Relaxed structures: Ag4Zn2Al

In Ag4Zn2Al, one Al atom in 4 was replaced by Si, In or Sn. All runs used one cell of 28 atoms, in which the atoms and the lattice relaxed.

Ag4Zn2Al (Cmmm), relaxed in r2SCAN:
{"group": "Cmmm", "cell": {"a": 6.908, "b": 8.268, "c": 4.157}, "sites": [["Ag", "4e", 0.25, 0.25, 0], ["Ag", "4h", 0.209, 0.5, 0.5], ["Al", "2a", 0, 0, 0], ["Zn", "4j", 0, 0.2242, 0.5]]}

Ag4Zn2Al (Cmmm), relaxed in PBEsol:
{"group": "Cmmm", "cell": {"a": 6.806, "b": 8.259, "c": 4.122}, "sites": [["Ag", "4e", 0.25, 0.25, 0], ["Ag", "4h", 0.2116, 0.5, 0.5], ["Al", "2a", 0, 0, 0], ["Zn", "4j", 0, 0.2274, 0.5]]}

Ag4Zn2Al (Cmmm), relaxed in r2SCAN+SOC:
{"group": "Cmmm", "cell": {"a": 6.902, "b": 8.265, "c": 4.158}, "sites": [["Ag", "4e", 0.25, 0.25, 0], ["Ag", "4h", 0.209, 0.5, 0.5], ["Al", "2a", 0, 0, 0], ["Zn", "4j", 0, 0.224, 0.5]]}

Ag4Zn2Al (Cmmm), relaxed in HSE06:
{"group": "Cmmm", "cell": {"a": 6.96, "b": 8.345, "c": 4.21}, "sites": [["Ag", "4e", 0.25, 0.25, 0], ["Ag", "4h", 0.2098, 0.5, 0.5], ["Al", "2a", 0, 0, 0], ["Zn", "4j", 0, 0.2239, 0.5]]}

Ag4Zn2Al (Cmmm), relaxed in HSE12s:
{"group": "Cmmm", "cell": {"a": 6.983, "b": 8.361, "c": 4.226}, "sites": [["Ag", "4e", 0.25, 0.25, 0], ["Ag", "4h", 0.2092, 0.5, 0.5], ["Al", "2a", 0, 0, 0], ["Zn", "4j", 0, 0.2231, 0.5]]}

Si substituting for Al in Ag4Zn2Al (Cmmm), 1 in 4, relaxed in r2SCAN:
{"group": "Fmmm", "cell": {"a": 8.314, "b": 13.944, "c": 16.332}, "sites": [["Ag", "16k", 0.25, 0.1031, 0.25], ["Ag", "16m", 0, 0.1234, 0.3732], ["Ag", "16m", 0, 0.1266, 0.1221], ["Ag", "16o", 0.2411, 0.1481, 0.5], ["Al", "4b", 0, 0, 0.5], ["Al", "8c", 0, 0.25, 0.25], ["Si", "4a", 0, 0, 0], ["Zn", "16j", 0.25, 0.25, 0.1388], ["Zn", "16n", 0.2477, 0, 0.1098]]}

Si substituting for Al in Ag4Zn2Al (Cmmm), 1 in 4, relaxed in PBEsol:
{"group": "Fmmm", "cell": {"a": 8.239, "b": 13.735, "c": 16.323}, "sites": [["Ag", "16k", 0.25, 0.1046, 0.25], ["Ag", "16m", 0, 0.1251, 0.1233], ["Ag", "16m", 0, 0.1251, 0.3747], ["Ag", "16o", 0.2461, 0.1462, 0.5], ["Al", "4b", 0, 0, 0.5], ["Al", "8c", 0, 0.25, 0.25], ["Si", "4a", 0, 0, 0], ["Zn", "16j", 0.25, 0.25, 0.1372], ["Zn", "16n", 0.25, 0, 0.3881]]}

Si substituting for Al in Ag4Zn2Al (Cmmm), 1 in 4, relaxed in r2SCAN+SOC:
{"group": "Fmmm", "cell": {"a": 8.32, "b": 13.935, "c": 16.315}, "sites": [["Ag", "16k", 0.25, 0.1032, 0.25], ["Ag", "16m", 0, 0.1233, 0.3732], ["Ag", "16m", 0, 0.1269, 0.1219], ["Ag", "16o", 0.2407, 0.1481, 0.5], ["Al", "4b", 0, 0, 0.5], ["Al", "8c", 0, 0.25, 0.25], ["Si", "4a", 0, 0, 0], ["Zn", "16j", 0.25, 0.25, 0.1389], ["Zn", "16n", 0.2476, 0, 0.1097]]}

Si substituting for Al in Ag4Zn2Al (Cmmm), 1 in 4, relaxed in HSE06:
{"group": "Fmmm", "cell": {"a": 8.434, "b": 14.032, "c": 16.461}, "sites": [["Ag", "16k", 0.25, 0.1034, 0.25], ["Ag", "16m", 0, 0.1218, 0.3719], ["Ag", "16m", 0, 0.1286, 0.1201], ["Ag", "16o", 0.2366, 0.1482, 0.5], ["Al", "4b", 0, 0, 0.5], ["Al", "8c", 0, 0.25, 0.25], ["Si", "4a", 0, 0, 0], ["Zn", "16j", 0.25, 0.25, 0.1392], ["Zn", "16n", 0.2455, 0, 0.109]]}

Si substituting for Al in Ag4Zn2Al (Cmmm), 1 in 4, relaxed in HSE12s:
{"group": "Fmmm", "cell": {"a": 8.483, "b": 14.068, "c": 16.478}, "sites": [["Ag", "16k", 0.25, 0.1031, 0.25], ["Ag", "16m", 0, 0.1216, 0.3719], ["Ag", "16m", 0, 0.129, 0.1199], ["Ag", "16o", 0.2361, 0.1485, 0.5], ["Al", "4b", 0, 0, 0.5], ["Al", "8c", 0, 0.25, 0.25], ["Si", "4a", 0, 0, 0], ["Zn", "16j", 0.25, 0.25, 0.14], ["Zn", "16n", 0.2451, 0, 0.1084]]}

In substituting for Al in Ag4Zn2Al (Cmmm), 1 in 4, relaxed in r2SCAN:
{"group": "Fmmm", "cell": {"a": 8.359, "b": 13.855, "c": 16.687}, "sites": [["Ag", "16k", 0.25, 0.1051, 0.25], ["Ag", "16m", 0, 0.1249, 0.3734], ["Ag", "16m", 0, 0.128, 0.1283], ["Ag", "16o", 0.2394, 0.1469, 0.5], ["Al", "4b", 0, 0, 0.5], ["Al", "8c", 0, 0.25, 0.25], ["In", "4a", 0, 0, 0], ["Zn", "16j", 0.25, 0.25, 0.1377], ["Zn", "16n", 0.2468, 0, 0.3855]]}

In substituting for Al in Ag4Zn2Al (Cmmm), 1 in 4, relaxed in PBEsol:
{"group": "Fmmm", "cell": {"a": 8.279, "b": 13.604, "c": 16.717}, "sites": [["Ag", "16k", 0.25, 0.1066, 0.25], ["Ag", "16m", 0, 0.1243, 0.3732], ["Ag", "16m", 0, 0.1275, 0.1286], ["Ag", "16o", 0.2388, 0.1456, 0.5], ["Al", "4b", 0, 0, 0.5], ["Al", "8c", 0, 0.25, 0.25], ["In", "4a", 0, 0, 0], ["Zn", "16j", 0.25, 0.25, 0.1356], ["Zn", "16n", 0.2482, 0, 0.3842]]}

In substituting for Al in Ag4Zn2Al (Cmmm), 1 in 4, relaxed in r2SCAN+SOC:
{"group": "Fmmm", "cell": {"a": 8.356, "b": 13.848, "c": 16.682}, "sites": [["Ag", "16k", 0.25, 0.1051, 0.25], ["Ag", "16m", 0, 0.1249, 0.3736], ["Ag", "16m", 0, 0.128, 0.1282], ["Ag", "16o", 0.2396, 0.1469, 0.5], ["Al", "4b", 0, 0, 0.5], ["Al", "8c", 0, 0.25, 0.25], ["In", "4a", 0, 0, 0], ["Zn", "16j", 0.25, 0.25, 0.1378], ["Zn", "16n", 0.2469, 0, 0.3856]]}

In substituting for Al in Ag4Zn2Al (Cmmm), 1 in 4, relaxed in HSE06:
{"group": "Fmmm", "cell": {"a": 8.466, "b": 13.961, "c": 16.844}, "sites": [["Ag", "16k", 0.25, 0.1055, 0.25], ["Ag", "16m", 0, 0.1245, 0.3732], ["Ag", "16m", 0, 0.1281, 0.1283], ["Ag", "16o", 0.239, 0.1464, 0.5], ["Al", "4b", 0, 0, 0.5], ["Al", "8c", 0, 0.25, 0.25], ["In", "4a", 0, 0, 0], ["Zn", "16j", 0.25, 0.25, 0.1379], ["Zn", "16n", 0.2475, 0, 0.3859]]}

In substituting for Al in Ag4Zn2Al (Cmmm), 1 in 4, relaxed in HSE12s:
{"group": "Fmmm", "cell": {"a": 8.497, "b": 14.008, "c": 16.879}, "sites": [["Ag", "16k", 0.25, 0.1051, 0.25], ["Ag", "16m", 0, 0.1248, 0.3735], ["Ag", "16m", 0, 0.1279, 0.1284], ["Ag", "16o", 0.2397, 0.1466, 0.5], ["Al", "4b", 0, 0, 0.5], ["Al", "8c", 0, 0.25, 0.25], ["In", "4a", 0, 0, 0], ["Zn", "16j", 0.25, 0.25, 0.1385], ["Zn", "16n", 0.2472, 0, 0.3862]]}

Sn substituting for Al in Ag4Zn2Al (Cmmm), 1 in 4, relaxed in r2SCAN:
{"group": "Fmmm", "cell": {"a": 8.38, "b": 13.944, "c": 16.601}, "sites": [["Ag", "16k", 0.25, 0.1046, 0.25], ["Ag", "16m", 0, 0.1265, 0.3743], ["Ag", "16m", 0, 0.1283, 0.1289], ["Ag", "16o", 0.2388, 0.1481, 0.5], ["Al", "4b", 0, 0, 0.5], ["Al", "8c", 0, 0.25, 0.25], ["Sn", "4a", 0, 0, 0], ["Zn", "16j", 0.25, 0.25, 0.1381], ["Zn", "16n", 0.2435, 0, 0.3855]]}

Sn substituting for Al in Ag4Zn2Al (Cmmm), 1 in 4, relaxed in PBEsol:
{"group": "Fmmm", "cell": {"a": 8.294, "b": 13.633, "c": 16.714}, "sites": [["Ag", "16k", 0.25, 0.1064, 0.25], ["Ag", "16m", 0, 0.1263, 0.3742], ["Ag", "16m", 0, 0.1271, 0.1295], ["Ag", "16o", 0.2385, 0.1464, 0.5], ["Al", "4b", 0, 0, 0.5], ["Al", "8c", 0, 0.25, 0.25], ["Sn", "4a", 0, 0, 0], ["Zn", "16j", 0.25, 0.25, 0.1357], ["Zn", "16n", 0.2446, 0, 0.3838]]}

Sn substituting for Al in Ag4Zn2Al (Cmmm), 1 in 4, relaxed in r2SCAN+SOC:
{"group": "Fmmm", "cell": {"a": 8.382, "b": 13.922, "c": 16.606}, "sites": [["Ag", "16k", 0.25, 0.1047, 0.25], ["Ag", "16m", 0, 0.1265, 0.3743], ["Ag", "16m", 0, 0.1282, 0.1289], ["Ag", "16o", 0.2387, 0.148, 0.5], ["Al", "4b", 0, 0, 0.5], ["Al", "8c", 0, 0.25, 0.25], ["Sn", "4a", 0, 0, 0], ["Zn", "16j", 0.25, 0.25, 0.138], ["Zn", "16n", 0.2436, 0, 0.3854]]}

Sn substituting for Al in Ag4Zn2Al (Cmmm), 1 in 4, relaxed in HSE06:
{"group": "Fmmm", "cell": {"a": 8.502, "b": 14.013, "c": 16.757}, "sites": [["Ag", "16k", 0.25, 0.1049, 0.25], ["Ag", "16m", 0, 0.1267, 0.3746], ["Ag", "16m", 0, 0.1278, 0.1291], ["Ag", "16o", 0.2397, 0.1475, 0.5], ["Al", "4b", 0, 0, 0.5], ["Al", "8c", 0, 0.25, 0.25], ["Sn", "4a", 0, 0, 0], ["Zn", "16j", 0.25, 0.25, 0.1384], ["Zn", "16n", 0.2439, 0, 0.386]]}

Sn substituting for Al in Ag4Zn2Al (Cmmm), 1 in 4, relaxed in HSE12s:
{"group": "Fmmm", "cell": {"a": 8.535, "b": 14.053, "c": 16.794}, "sites": [["Ag", "16k", 0.25, 0.1046, 0.25], ["Ag", "16m", 0, 0.1269, 0.3748], ["Ag", "16m", 0, 0.1277, 0.1292], ["Ag", "16o", 0.2402, 0.1477, 0.5], ["Al", "4b", 0, 0, 0.5], ["Al", "8c", 0, 0.25, 0.25], ["Sn", "4a", 0, 0, 0], ["Zn", "16j", 0.25, 0.25, 0.139], ["Zn", "16n", 0.2437, 0, 0.3864]]}
